Trigonal LiMgAlF6 from first principles

LiMgAlF6 was modelled from LiCaAlF6 (P-31c) by rearranging the Li and Al atoms into a pattern of space group P312, then replacing Ca by Mg.

VASP relaxed the cell in PBEsol, with PBE PAW potentials (Li_sv, F, Mg, Al), a 520 eV cutoff, Gaussian smearing of 0.02 eV. That geometry also served for G0W0@PBEsol (VASP) and r2SCAN+D3(BJ) (GPAW). A copy was also relaxed with the machine-learned potential PET-MAD-S 1.6.

Computing times, on virtual CPUs of a shared server
Method | k-points | One run
PBEsol (VASP) | 6×6×5 | not given
r2SCAN+D3(BJ) (GPAW) | 6×6×5 | 3.7 min on 2 CPUs
HSE06@PBE (GPAW) | 3×3×3 | 68 s on 2 CPUs
G0W0@PBEsol (VASP) | 3×3×2 | not given
PET-MAD-S 1.6 | n/a | under 1 s on 1 CPU
One run is the wall time to compute the 9-atom cell from scratch, at fixed geometry with those k-points, plus any analysis of its bands, orbitals and charges, which differs between methods.

The G0W0@PBEsol gap is rough, as its k-mesh is coarse.

Property | Method and value
Band gap (eV) | PBEsol gives 7.66, G0W0@PBEsol gives 12.25, r2SCAN+D3(BJ) gives 8.82
Formation energy (eV/atom) | PBEsol gives −3.453, PET-MAD-S 1.6 gives −3.734
Volume per atom (Å³) | PBEsol gives 9.84, PET-MAD-S 1.6 gives 9.75
Mean static permittivity | PBEsol gives 5.8
Bulk modulus (GPa) | PBEsol gives 91, PET-MAD-S 1.6 gives 92
Harmonic-mean electron mass (m_e) | PBEsol gives 0.562, r2SCAN+D3(BJ) gives 0.565

In PBEsol the gap is direct; the valence edge is mainly F p.

At 0 K, PBEsol finds no imaginary vibration at the zone centre.

data_LiMgAlF6
_symmetry_space_group_name_H-M 'P312'
_symmetry_Int_Tables_number 149
_cell_length_a 4.826
_cell_length_b 4.826
_cell_length_c 4.392
_cell_angle_alpha 90
_cell_angle_beta 90
_cell_angle_gamma 120
loop_
_atom_site_label
_atom_site_fract_x
_atom_site_fract_y
_atom_site_fract_z
Li1 0.3333 0.6667 0.5
Al1 0.6667 0.3333 0.5
F1 0.3528 0.0247 0.2666
Mg1 0 0 0

Li has 6 F at 1.97 Å; Mg has 6 F at 2.02 Å; Al has 6 F at 1.82 Å.